Relaxed structures: SiC

Films of SiC with (10-10) faces were cut to different thicknesses. Hydrogen caps every broken bond. The in-plane lattice was held at the bulk's, and all atoms relaxed.

The (10-10) surface of SiC (P63mc), 16.1 Å film, hydrogen-capped, relaxed in PBE (GPAW):
28
Lattice="3.0966 0 0 0 5.0827 0 0 0 30.0747" pbc="T T F"
H 1.548 2.984 6.469
H 1.548 0.281 6.873
C 1.548 0.64 7.916
Si 1.548 2.531 7.904
C 0 3.178 8.774
Si 0 5.078 8.775
C 0 0.636 10.563
Si 0 2.547 10.565
Si 1.548 0.008 11.459
C 1.548 3.179 11.459
C 1.548 0.638 13.248
Si 1.548 2.548 13.248
Si 0 0.007 14.143
C 0 3.18 14.143
C 0 0.638 15.932
Si 0 2.549 15.932
Si 1.548 0.007 16.827
C 1.548 3.18 16.827
C 1.548 0.638 18.616
Si 1.548 2.549 18.616
Si 0 0.005 19.509
C 0 3.178 19.512
C 0 0.637 21.3
Si 0 2.537 21.299
C 1.548 3.182 22.159
Si 1.548 5.072 22.171
H 1.548 2.822 23.202
H 1.548 0.443 23.606
